Relaxed structures: SrCuTiO4

In SrCuTiO4, every Sr atom was replaced by Ca or Pb. Each began in the structure of SrCuTiO4, and the atoms and the lattice relaxed within its symmetry.

CaCuTiO4 (I4mm), held on the lattice of SrCuTiO4, relaxed in PBE (VASP):
{"group": "I4mm", "cell": {"a": 3.742, "c": 12.022}, "sites": [["Ca", "2a", 0, 0, 0.3532], ["Cu", "2a", 0, 0, 0.0102], ["O", "4b", 0, 0.5, 0.011], ["O", "4b", 0, 0.5, 0.2278], ["Ti", "2a", 0, 0, 0.659]]}
